Relaxed structures: BiScO3

Hydrostatic pressure was applied to BiScO3. The atoms and the lattice relaxed at each pressure.

BiScO3 (P4mm), at 4 GPa, relaxed in PBEsol (VASP):
{"group": "P4mm", "cell": {"a": 3.786, "c": 4.762}, "sites": [["Bi", "1b", 0.5, 0.5, 0.044], ["O", "1a", 0, 0, 0.8802], ["O", "2c", 0, 0.5, 0.3213], ["Sc", "1a", 0, 0, 0.4751]]}

BiScO3 (P4mm), at 8 GPa, relaxed in PBEsol (VASP):
{"group": "P4mm", "cell": {"a": 3.794, "c": 4.557}, "sites": [["Bi", "1b", 0.5, 0.5, 0.0346], ["O", "1a", 0, 0, 0.8917], ["O", "2c", 0, 0.5, 0.3233], ["Sc", "1a", 0, 0, 0.4692]]}

BiScO3 (P4mm), at 12 GPa, relaxed in PBEsol (VASP):
{"group": "P4mm", "cell": {"a": 3.803, "c": 4.387}, "sites": [["Bi", "1b", 0.5, 0.5, 0.0265], ["O", "1a", 0, 0, 0.9011], ["O", "2c", 0, 0.5, 0.3258], ["Sc", "1a", 0, 0, 0.4629]]}

BiScO3 (P4mm), at 16 GPa, relaxed in PBEsol (VASP):
{"group": "P4mm", "cell": {"a": 3.794, "c": 4.293}, "sites": [["Bi", "1b", 0.5, 0.5, 0.0207], ["O", "1a", 0, 0, 0.9065], ["O", "2c", 0, 0.5, 0.3272], ["Sc", "1a", 0, 0, 0.4604]]}
